Relaxed structures: DyTl

Films of DyTl with (110) faces were cut to different thicknesses. Each has the bulk's composition, and bare surfaces. The in-plane lattice was held at the bulk's, and all atoms relaxed.

DyTl (Pm-3m), spin-polarized, relaxed in PBEsol:
{"group": "Pm-3m", "cell": {"a": 3.772}, "sites": [["Dy", "1a", 0, 0, 0], ["Tl", "1b", 0.5, 0.5, 0.5]]}

The (110) surface of DyTl (Pm-3m), 8.0 Å film, spin-polarized, relaxed in PBEsol:
6
Lattice="3.7721 0 0 0 5.3345 0 0 0 18.3344" pbc="T T F"
Tl 1.886 0 6.457
Dy 0 2.667 6.531
Dy 0 0 9.167
Tl 1.886 2.667 9.167
Dy 0 2.667 11.803
Tl 1.886 0 11.878
